Relaxed structures: Fe3Al

Superlattices of Fe3Al and Fe3Cd were built with (001) interfaces. Each has n planes of Al and then n of Cd, and n was varied. Each stands free: its atoms and lattice relaxed, so the two kinds of layer share one in-plane lattice. The two pure crystals are given unstrained, in the same structure.

Fe3Al (Pm-3n), spin-polarized, relaxed in PBEsol (VASP):
{"group": "Pm-3n", "cell": {"a": 4.525}, "sites": [["Al", "2a", 0, 0, 0], ["Fe", "6c", 0, 0.5, 0.25]]}

Fe3Al (Pm-3n), spin-polarized, relaxed in optPBE-vdW (VASP):
{"group": "Pm-3n", "cell": {"a": 4.597}, "sites": [["Al", "2a", 0, 0, 0], ["Fe", "6c", 0, 0.5, 0.25]]}

Fe3Al (Pm-3n), spin-polarized, relaxed in LDA (Quantum ESPRESSO):
{"group": "Pm-3n", "cell": {"a": 4.46}, "sites": [["Al", "2a", 0, 0, 0], ["Fe", "6c", 0, 0.5, 0.25]]}

Fe3Al (Pm-3n), spin-polarized, relaxed in r2SCAN (GPAW):
{"group": "Pm-3n", "cell": {"a": 4.627}, "sites": [["Al", "2a", 0, 0, 0], ["Fe", "6c", 0, 0.5, 0.25]]}

Fe6AlCd (Pm-3), 1 + 1 superlattice, spin-polarized, relaxed in optPBE-vdW (VASP):
{"group": "Pm-3", "cell": {"a": 4.708}, "sites": [["Al", "1b", 0.5, 0.5, 0.5], ["Cd", "1a", 0, 0, 0], ["Fe", "6f", 0, 0.5, 0.2577]]}

Fe6AlCd (Pm-3), 1 + 1 superlattice, spin-polarized, relaxed in LDA (Quantum ESPRESSO):
{"group": "Pm-3", "cell": {"a": 4.564}, "sites": [["Al", "1b", 0.5, 0.5, 0.5], ["Cd", "1a", 0, 0, 0], ["Fe", "6f", 0, 0.5, 0.2568]]}

Fe6AlCd (Pm-3), 1 + 1 superlattice, spin-polarized, relaxed in r2SCAN (GPAW):
{"group": "Pm-3", "cell": {"a": 4.736}, "sites": [["Al", "1b", 0.5, 0.5, 0.5], ["Cd", "1a", 0, 0, 0], ["Fe", "6f", 0, 0.5, 0.2538]]}

Fe3Cd (Pm-3n), spin-polarized, unstable to distortion according to a learned potential, relaxed in PBEsol (VASP):
{"group": "Pm-3n", "cell": {"a": 4.725}, "sites": [["Cd", "2a", 0, 0, 0], ["Fe", "6c", 0, 0.5, 0.25]]}

Fe3Cd (Pm-3n), spin-polarized, unstable to distortion according to a learned potential, relaxed in optPBE-vdW (VASP):
{"group": "Pm-3n", "cell": {"a": 4.823}, "sites": [["Cd", "2a", 0, 0, 0], ["Fe", "6c", 0, 0.5, 0.25]]}

Fe3Cd (Pm-3n), spin-polarized, unstable to distortion according to a learned potential, relaxed in LDA (Quantum ESPRESSO):
{"group": "Pm-3n", "cell": {"a": 4.655}, "sites": [["Cd", "2a", 0, 0, 0], ["Fe", "6c", 0, 0.5, 0.25]]}
